Relaxed structures: Nb2VN3

Biaxial strain was applied to Nb2VN3 in the (001) plane. Positive strain is tensile. Indices refer to the conventional cell of the ordered crystal (C2/m). On the hexagonal axes of the simpler crystal in which V and Nb aren't told apart, (001) is of the type {10-11}. The atoms and the rest of the lattice relaxed, so that the only stress is the imposed one.

Nb2VN3 (C2/m), relaxed in r2SCAN (VASP):
{"group": "C2/m", "cell": {"a": 12.019, "b": 2.918, "c": 7.4, "beta": 112.5}, "sites": [["N", "2b", 0, 0.5, 0], ["N", "2c", 0, 0, 0.5], ["N", "4i", 0.1664, 0.5, 0.827], ["N", "4i", 0.1694, 0, 0.3453], ["Nb", "4i", 0.0258, 0, 0.7977], ["Nb", "4i", 0.1957, 0.5, 0.146], ["V", "4i", 0.1383, 0.5, 0.5255]]}

Nb2VN3 (C2/m), relaxed in PBEsol (VASP):
{"group": "C2/m", "cell": {"a": 11.886, "b": 2.903, "c": 7.337, "beta": 112.07}, "sites": [["N", "2b", 0, 0.5, 0], ["N", "2c", 0, 0, 0.5], ["N", "4i", 0.1662, 0.5, 0.8266], ["N", "4i", 0.1703, 0, 0.347], ["Nb", "4i", 0.0256, 0, 0.7978], ["Nb", "4i", 0.1957, 0.5, 0.146], ["V", "4i", 0.1384, 0.5, 0.5262]]}

Nb2VN3 (C2/m), +1% biaxial strain in the (001) plane, relaxed in r2SCAN (VASP):
{"group": "C2/m", "cell": {"a": 12.139, "b": 2.947, "c": 7.368, "beta": 112.79}, "sites": [["N", "2b", 0, 0.5, 0], ["N", "2c", 0, 0, 0.5], ["N", "4i", 0.1665, 0.5, 0.827], ["N", "4i", 0.169, 0, 0.3447], ["Nb", "4i", 0.0262, 0, 0.7982], ["Nb", "4i", 0.196, 0.5, 0.1464], ["V", "4i", 0.1384, 0.5, 0.5252]]}

Nb2VN3 (C2/m), +1% biaxial strain in the (001) plane, relaxed in PBEsol (VASP):
{"group": "C2/m", "cell": {"a": 12.005, "b": 2.932, "c": 7.305, "beta": 112.35}, "sites": [["N", "2b", 0, 0.5, 0], ["N", "2c", 0, 0, 0.5], ["N", "4i", 0.1663, 0.5, 0.8267], ["N", "4i", 0.1698, 0, 0.3465], ["Nb", "4i", 0.026, 0, 0.7985], ["Nb", "4i", 0.196, 0.5, 0.1465], ["V", "4i", 0.1385, 0.5, 0.5258]]}

Nb2VN3 (C2/m), +2% biaxial strain in the (001) plane, relaxed in r2SCAN (VASP):
{"group": "C2/m", "cell": {"a": 12.259, "b": 2.976, "c": 7.338, "beta": 113.05}, "sites": [["N", "2b", 0, 0.5, 0], ["N", "2c", 0, 0, 0.5], ["N", "4i", 0.1666, 0.5, 0.8271], ["N", "4i", 0.1686, 0, 0.3442], ["Nb", "4i", 0.0264, 0, 0.7987], ["Nb", "4i", 0.1962, 0.5, 0.1469], ["V", "4i", 0.1385, 0.5, 0.525]]}

Nb2VN3 (C2/m), +2% biaxial strain in the (001) plane, relaxed in PBEsol (VASP):
{"group": "C2/m", "cell": {"a": 12.124, "b": 2.961, "c": 7.274, "beta": 112.64}, "sites": [["N", "2b", 0, 0.5, 0], ["N", "2c", 0, 0, 0.5], ["N", "4i", 0.1664, 0.5, 0.8268], ["N", "4i", 0.1694, 0, 0.3459], ["Nb", "4i", 0.0264, 0, 0.7992], ["Nb", "4i", 0.1963, 0.5, 0.1471], ["V", "4i", 0.1385, 0.5, 0.5254]]}

Nb2VN3 (C2/m), +3% biaxial strain in the (001) plane, relaxed in r2SCAN (VASP):
{"group": "C2/m", "cell": {"a": 12.379, "b": 3.006, "c": 7.307, "beta": 113.29}, "sites": [["N", "2b", 0, 0.5, 0], ["N", "2c", 0, 0, 0.5], ["N", "4i", 0.1667, 0.5, 0.8271], ["N", "4i", 0.1681, 0, 0.3437], ["Nb", "4i", 0.0266, 0, 0.7991], ["Nb", "4i", 0.1964, 0.5, 0.1473], ["V", "4i", 0.1386, 0.5, 0.5247]]}

Nb2VN3 (C2/m), +3% biaxial strain in the (001) plane, relaxed in PBEsol (VASP):
{"group": "C2/m", "cell": {"a": 12.242, "b": 2.99, "c": 7.242, "beta": 112.9}, "sites": [["N", "2b", 0, 0.5, 0], ["N", "2c", 0, 0, 0.5], ["N", "4i", 0.1665, 0.5, 0.8268], ["N", "4i", 0.169, 0, 0.3455], ["Nb", "4i", 0.0267, 0, 0.7998], ["Nb", "4i", 0.1966, 0.5, 0.1476], ["V", "4i", 0.1386, 0.5, 0.5251]]}

Nb2VN3 (C2/m), +3% biaxial strain in the (001) plane, other dimensions held, relaxed in r2SCAN (VASP):
{"group": "C2/m", "cell": {"a": 12.379, "b": 3.006, "c": 7.432, "beta": 113.1}, "sites": [["N", "2b", 0, 0.5, 0], ["N", "2c", 0, 0, 0.5], ["N", "4i", 0.1668, 0.5, 0.8272], ["N", "4i", 0.1682, 0, 0.343], ["Nb", "4i", 0.0263, 0, 0.798], ["Nb", "4i", 0.196, 0.5, 0.1463], ["V", "4i", 0.1388, 0.5, 0.525]]}

Nb2VN3 (C2/m), +3% biaxial strain in the (001) plane, other dimensions held, relaxed in PBEsol (VASP):
{"group": "C2/m", "cell": {"a": 12.242, "b": 2.99, "c": 7.368, "beta": 112.66}, "sites": [["N", "2b", 0, 0.5, 0], ["N", "2c", 0, 0, 0.5], ["N", "4i", 0.1666, 0.5, 0.8268], ["N", "4i", 0.1691, 0, 0.3448], ["Nb", "4i", 0.0263, 0, 0.7985], ["Nb", "4i", 0.1961, 0.5, 0.1465], ["V", "4i", 0.1389, 0.5, 0.5255]]}
